Relaxed structures: InGaSeTe

In strained InGaSeTe, one Se atom in 7 was replaced by N, I or Bi. All runs used one cell of 28 atoms, in which the atoms and the lattice normal to the strained plane relaxed.

InGaSeTe (R3m), under +1% of biaxial strain in the (0001) plane (on the ordered crystal's own axes), relaxed in PBE+D3(BJ) (VASP):
{"group": "R3m", "cell": {"a": 4.089, "c": 24.697}, "sites": [["Ga", "3a", 0, 0, 0.0582], ["In", "3a", 0, 0, 0.9519], ["Se", "3a", 0, 0, 0.7667], ["Te", "3a", 0, 0, 0.5572]]}

N substituting for Se in InGaSeTe (R3m), under +1% of biaxial strain in the (0001) plane (on the ordered crystal's own axes), 1 in 7, spin-polarized, relaxed in PBE+D3(BJ) (VASP):
{"group": "R3", "cell": {"a": 10.819, "c": 24.088}, "sites": [["Ga", "3a", 0, 0, 0.6526], ["Ga", "9b", 0.0546, 0.241, 0.3202], ["Ga", "9b", 0.1802, 0.7036, 0.6523], ["In", "3a", 0, 0, 0.7614], ["In", "9b", 0.0507, 0.2389, 0.4293], ["In", "9b", 0.1479, 0.7135, 0.7615], ["N", "3a", 0, 0, 0.9637], ["Se", "9b", 0.0524, 0.2469, 0.6139], ["Se", "9b", 0.1444, 0.7259, 0.9479], ["Te", "3a", 0, 0, 0.1627], ["Te", "9b", 0.0499, 0.2384, 0.8241], ["Te", "9b", 0.1427, 0.7173, 0.158]]}

I substituting for Se in InGaSeTe (R3m), under +1% of biaxial strain in the (0001) plane (on the ordered crystal's own axes), 1 in 7, relaxed in PBE+D3(BJ) (VASP):
{"group": "R3", "cell": {"a": 10.819, "c": 24.977}, "sites": [["Ga", "3a", 0, 0, 0.6571], ["Ga", "9b", 0.0418, 0.2352, 0.3229], ["Ga", "9b", 0.1109, 0.722, 0.6586], ["I", "3a", 0, 0, 0.9526], ["In", "3a", 0, 0, 0.7625], ["In", "9b", 0.0457, 0.2364, 0.4283], ["In", "9b", 0.135, 0.7156, 0.7628], ["Se", "9b", 0.0426, 0.2316, 0.6131], ["Se", "9b", 0.1433, 0.7063, 0.9455], ["Te", "3a", 0, 0, 0.1503], ["Te", "9b", 0.0445, 0.2375, 0.8242], ["Te", "9b", 0.1442, 0.7125, 0.1577]]}

Bi substituting for Se in InGaSeTe (R3m), under +1% of biaxial strain in the (0001) plane (on the ordered crystal's own axes), 1 in 7, relaxed in PBE+D3(BJ) (VASP):
{"group": "R3", "cell": {"a": 10.819, "c": 24.742}, "sites": [["Bi", "3a", 0, 0, 0.9345], ["Ga", "3a", 0, 0, 0.6575], ["Ga", "9b", 0.0438, 0.2357, 0.3253], ["Ga", "9b", 0.1368, 0.718, 0.6533], ["In", "3a", 0, 0, 0.7631], ["In", "9b", 0.0465, 0.2369, 0.4315], ["In", "9b", 0.1371, 0.7133, 0.7599], ["Se", "9b", 0.0401, 0.2311, 0.6153], ["Se", "9b", 0.1432, 0.7067, 0.9492], ["Te", "3a", 0, 0, 0.1516], ["Te", "9b", 0.0502, 0.2391, 0.8249], ["Te", "9b", 0.141, 0.7138, 0.1591]]}
